Relaxed structures: VSn4S10

In VSn4S10, every V atom was replaced by Ti, Mo, Ta or Pt. Each began in the structure of VSn4S10, and the atoms and the lattice relaxed within its symmetry.

VSn4S10 (P-3m1), spin-polarized, unstable to distortion according to a learned potential, relaxed in rev-vdW-DF2 (VASP):
{"group": "P-3m1", "cell": {"a": 3.622, "c": 28.887}, "sites": [["S", "2d", "1/3", "2/3", 0.0437], ["S", "2d", "1/3", "2/3", 0.2432], ["S", "2d", "1/3", "2/3", 0.4491], ["S", "2d", "1/3", "2/3", 0.6552], ["S", "2d", "1/3", "2/3", 0.8611], ["Sn", "2c", 0, 0, 0.1911], ["Sn", "2c", 0, 0, 0.397], ["V", "1a", 0, 0, 0]]}

TiSn4S10 (P-3m1), relaxed in rev-vdW-DF2 (VASP):
{"group": "P-3m1", "cell": {"a": 3.634, "c": 29.174}, "sites": [["S", "2d", "1/3", "2/3", 0.0452], ["S", "2d", "1/3", "2/3", 0.2462], ["S", "2d", "1/3", "2/3", 0.4497], ["S", "2d", "1/3", "2/3", 0.6532], ["S", "2d", "1/3", "2/3", 0.8567], ["Sn", "2c", 0, 0, 0.1948], ["Sn", "2c", 0, 0, 0.3982], ["Ti", "1a", 0, 0, 0]]}

MoSn4S10 (P-3m1), unstable to distortion according to a learned potential, relaxed in rev-vdW-DF2 (VASP):
{"group": "P-3m1", "cell": {"a": 3.606, "c": 29.149}, "sites": [["Mo", "1a", 0, 0, 0], ["S", "2d", "1/3", "2/3", 0.047], ["S", "2d", "1/3", "2/3", 0.2444], ["S", "2d", "1/3", "2/3", 0.4494], ["S", "2d", "1/3", "2/3", 0.6543], ["S", "2d", "1/3", "2/3", 0.8593], ["Sn", "2c", 0, 0, 0.1925], ["Sn", "2c", 0, 0, 0.3975]]}

TaSn4S10 (P-3m1), relaxed in rev-vdW-DF2 (VASP):
{"group": "P-3m1", "cell": {"a": 3.62, "c": 29.381}, "sites": [["S", "2d", "1/3", "2/3", 0.0484], ["S", "2d", "1/3", "2/3", 0.2469], ["S", "2d", "1/3", "2/3", 0.4497], ["S", "2d", "1/3", "2/3", 0.6529], ["S", "2d", "1/3", "2/3", 0.8557], ["Sn", "2c", 0, 0, 0.1956], ["Sn", "2c", 0, 0, 0.3984], ["Ta", "1a", 0, 0, 0]]}
